Relaxed structures: YInZnS3

One point defect at a time was put into YInZnS3: Y-on-Zn antisite; Zn-on-In antisite. The perfect cell has 36 atoms. Its lattice was held, and the atoms relaxed.

YInZnS3 (Cmcm), relaxed in HSE06:
{"group": "Cmcm", "cell": {"a": 3.956, "b": 14.301, "c": 10.572}, "sites": [["In", "4c", 0, 0.2495, 0.75], ["S", "4c", 0, 0.0614, 0.25], ["S", "8f", 0, 0.3775, 0.0654], ["Y", "4a", 0, 0, 0], ["Zn", "4c", 0, 0.4643, 0.25]]}

A neutral Y-on-Zn antisite in YInZnS3 (Cmcm), 36-atom cell, spin-polarized, relaxed in HSE06 (doubtful: the cell's symmetry or starting geometry may have kept it from a lower structure):
{"group": "Amm2", "cell": {"a": 10.572, "b": 11.867, "c": 14.301}, "sites": [["In", "2a", 0, 0, 0.0619], ["In", "2b", 0.5, 0, 0.6346], ["In", "4d", 0, 0.1638, 0.5772], ["In", "4e", 0.5, 0.246, 0.5722], ["S", "2a", 0, 0, 0.3777], ["S", "2b", 0.5, 0, 0.256], ["S", "4c", 0.1877, 0, 0.7088], ["S", "4c", 0.2575, 0, 0.9649], ["S", "4d", 0, 0.171, 0.8897], ["S", "4e", 0.5, 0.1456, 0.8131], ["S", "8f", 0.1882, 0.1763, 0.2025], ["S", "8f", 0.3121, 0.1567, 0.447], ["Y", "2b", 0.5, 0, 0.9665], ["Y", "4c", 0.2483, 0, 0.315], ["Y", "8f", 0.2449, 0.1666, 0.8345], ["Zn", "2a", 0, 0, 0.7941], ["Zn", "4d", 0, 0.1678, 0.284], ["Zn", "4e", 0.5, 0.1554, 0.3617]]}

A neutral Y-on-Zn antisite in YInZnS3 (Cmcm), 36-atom cell, spin-polarized, relaxed in PBEsol (doubtful: the cell's symmetry or starting geometry may have kept it from a lower structure):
{"group": "Amm2", "cell": {"a": 10.373, "b": 11.67, "c": 13.784}, "sites": [["In", "2a", 0, 0, 0.0686], ["In", "2b", 0.5, 0, 0.6401], ["In", "4d", 0, 0.1572, 0.5755], ["In", "4e", 0.5, 0.2419, 0.5739], ["S", "2a", 0, 0, 0.3755], ["S", "2b", 0.5, 0, 0.24], ["S", "4c", 0.1877, 0, 0.7057], ["S", "4c", 0.2541, 0, 0.9727], ["S", "4d", 0, 0.1723, 0.8964], ["S", "4e", 0.5, 0.1414, 0.8188], ["S", "8f", 0.1882, 0.1817, 0.1944], ["S", "8f", 0.3128, 0.1508, 0.4473], ["Y", "2b", 0.5, 0, 0.9893], ["Y", "4c", 0.2468, 0, 0.3065], ["Y", "8f", 0.2458, 0.166, 0.8372], ["Zn", "2a", 0, 0, 0.7974], ["Zn", "4d", 0, 0.1717, 0.2821], ["Zn", "4e", 0.5, 0.1551, 0.3552]]}

A neutral Y-on-Zn antisite in YInZnS3 (Cmcm), 36-atom cell, spin-polarized, relaxed in r2SCAN (doubtful: the cell's symmetry or starting geometry may have kept it from a lower structure):
{"group": "Amm2", "cell": {"a": 10.554, "b": 11.843, "c": 14.128}, "sites": [["In", "2a", 0, 0, 0.0625], ["In", "2b", 0.5, 0, 0.6399], ["In", "4d", 0, 0.1628, 0.5758], ["In", "4e", 0.5, 0.2419, 0.5728], ["S", "2a", 0, 0, 0.3754], ["S", "2b", 0.5, 0, 0.2511], ["S", "4c", 0.1876, 0, 0.7074], ["S", "4c", 0.2565, 0, 0.9684], ["S", "4d", 0, 0.1712, 0.8903], ["S", "4e", 0.5, 0.1443, 0.8164], ["S", "8f", 0.1875, 0.1782, 0.1995], ["S", "8f", 0.3134, 0.1547, 0.4472], ["Y", "2b", 0.5, 0, 0.9794], ["Y", "4c", 0.2477, 0, 0.3119], ["Y", "8f", 0.2456, 0.1662, 0.8356], ["Zn", "2a", 0, 0, 0.7931], ["Zn", "4d", 0, 0.169, 0.2821], ["Zn", "4e", 0.5, 0.1552, 0.3597]]}

A neutral Y-on-Zn antisite in YInZnS3 (Cmcm), 36-atom cell, spin-polarized, relaxed in r2SCAN+rVV10 (doubtful: the cell's symmetry or starting geometry may have kept it from a lower structure):
{"group": "Amm2", "cell": {"a": 10.48, "b": 11.793, "c": 13.845}, "sites": [["In", "2a", 0, 0, 0.0658], ["In", "2b", 0.5, 0, 0.6438], ["In", "4d", 0, 0.1585, 0.5725], ["In", "4e", 0.5, 0.2382, 0.5745], ["S", "2a", 0, 0, 0.372], ["S", "2b", 0.5, 0, 0.2415], ["S", "4c", 0.1893, 0, 0.7064], ["S", "4c", 0.2558, 0, 0.9734], ["S", "4d", 0, 0.1716, 0.8931], ["S", "4e", 0.5, 0.1421, 0.8207], ["S", "8f", 0.1891, 0.182, 0.1953], ["S", "8f", 0.3135, 0.1512, 0.4471], ["Y", "2b", 0.5, 0, 0.9974], ["Y", "4c", 0.2468, 0, 0.3067], ["Y", "8f", 0.2467, 0.1656, 0.8379], ["Zn", "2a", 0, 0, 0.7935], ["Zn", "4d", 0, 0.1719, 0.2792], ["Zn", "4e", 0.5, 0.1557, 0.356]]}

A neutral Zn-on-In antisite in YInZnS3 (Cmcm), 36-atom cell, spin-polarized, relaxed in HSE06 (doubtful: the cell's symmetry or starting geometry may have kept it from a lower structure):
{"group": "Amm2", "cell": {"a": 10.572, "b": 11.867, "c": 14.301}, "sites": [["In", "2a", 0, 0, 0.0829], ["In", "4d", 0, 0.1621, 0.5886], ["In", "4e", 0.5, 0.1801, 0.0868], ["S", "2a", 0, 0, 0.3932], ["S", "2b", 0.5, 0, 0.2668], ["S", "4c", 0.1828, 0, 0.7164], ["S", "4c", 0.3145, 0, 0.9593], ["S", "4d", 0, 0.1684, 0.8995], ["S", "4e", 0.5, 0.1642, 0.7733], ["S", "8f", 0.1844, 0.1702, 0.2118], ["S", "8f", 0.3205, 0.1601, 0.4562], ["Y", "4c", 0.2493, 0, 0.3294], ["Y", "8f", 0.2509, 0.166, 0.837], ["Zn", "2a", 0, 0, 0.8041], ["Zn", "2b", 0.5, 0, 0.5294], ["Zn", "2b", 0.5, 0, 0.8738], ["Zn", "4d", 0, 0.1681, 0.299], ["Zn", "4e", 0.5, 0.1679, 0.3626]]}

A neutral Zn-on-In antisite in YInZnS3 (Cmcm), 36-atom cell, spin-polarized, relaxed in PBEsol (doubtful: the cell's symmetry or starting geometry may have kept it from a lower structure):
{"group": "Amm2", "cell": {"a": 10.373, "b": 11.67, "c": 13.784}, "sites": [["In", "2a", 0, 0, 0.0833], ["In", "4d", 0, 0.1615, 0.5866], ["In", "4e", 0.5, 0.1773, 0.0862], ["S", "2a", 0, 0, 0.3961], ["S", "2b", 0.5, 0, 0.2624], ["S", "4c", 0.1839, 0, 0.7114], ["S", "4c", 0.3145, 0, 0.9658], ["S", "4d", 0, 0.1687, 0.9033], ["S", "4e", 0.5, 0.1636, 0.7692], ["S", "8f", 0.1852, 0.1708, 0.2057], ["S", "8f", 0.3203, 0.1594, 0.4621], ["Y", "4c", 0.2493, 0, 0.3287], ["Y", "8f", 0.2512, 0.1663, 0.8377], ["Zn", "2a", 0, 0, 0.8034], ["Zn", "2b", 0.5, 0, 0.5352], ["Zn", "2b", 0.5, 0, 0.8741], ["Zn", "4d", 0, 0.1685, 0.2976], ["Zn", "4e", 0.5, 0.1675, 0.3631]]}

A neutral Zn-on-In antisite in YInZnS3 (Cmcm), 36-atom cell, spin-polarized, relaxed in r2SCAN (doubtful: the cell's symmetry or starting geometry may have kept it from a lower structure):
{"group": "Amm2", "cell": {"a": 10.554, "b": 11.843, "c": 14.128}, "sites": [["In", "2a", 0, 0, 0.082], ["In", "4d", 0, 0.162, 0.5867], ["In", "4e", 0.5, 0.1796, 0.0876], ["S", "2a", 0, 0, 0.3928], ["S", "2b", 0.5, 0, 0.2667], ["S", "4c", 0.1826, 0, 0.7142], ["S", "4c", 0.3151, 0, 0.9617], ["S", "4d", 0, 0.1685, 0.8994], ["S", "4e", 0.5, 0.1643, 0.7734], ["S", "8f", 0.1839, 0.1703, 0.2094], ["S", "8f", 0.3212, 0.1598, 0.4588], ["Y", "4c", 0.2493, 0, 0.3293], ["Y", "8f", 0.251, 0.1661, 0.8371], ["Zn", "2a", 0, 0, 0.8024], ["Zn", "2b", 0.5, 0, 0.5322], ["Zn", "2b", 0.5, 0, 0.8751], ["Zn", "4d", 0, 0.1682, 0.2974], ["Zn", "4e", 0.5, 0.1677, 0.3641]]}

A neutral Zn-on-In antisite in YInZnS3 (Cmcm), 36-atom cell, spin-polarized, relaxed in r2SCAN+rVV10 (doubtful: the cell's symmetry or starting geometry may have kept it from a lower structure):
{"group": "Amm2", "cell": {"a": 10.48, "b": 11.793, "c": 13.845}, "sites": [["In", "2a", 0, 0, 0.0798], ["In", "4d", 0, 0.1622, 0.5833], ["In", "4e", 0.5, 0.177, 0.0893], ["S", "2a", 0, 0, 0.3932], ["S", "2b", 0.5, 0, 0.2666], ["S", "4c", 0.1847, 0, 0.7107], ["S", "4c", 0.3137, 0, 0.9649], ["S", "4d", 0, 0.1684, 0.8994], ["S", "4e", 0.5, 0.1642, 0.7723], ["S", "8f", 0.186, 0.17, 0.2062], ["S", "8f", 0.3197, 0.1601, 0.4625], ["Y", "4c", 0.2497, 0, 0.3297], ["Y", "8f", 0.2511, 0.1662, 0.8371], ["Zn", "2a", 0, 0, 0.7993], ["Zn", "2b", 0.5, 0, 0.5399], ["Zn", "2b", 0.5, 0, 0.8766], ["Zn", "4d", 0, 0.1681, 0.2946], ["Zn", "4e", 0.5, 0.168, 0.3666]]}
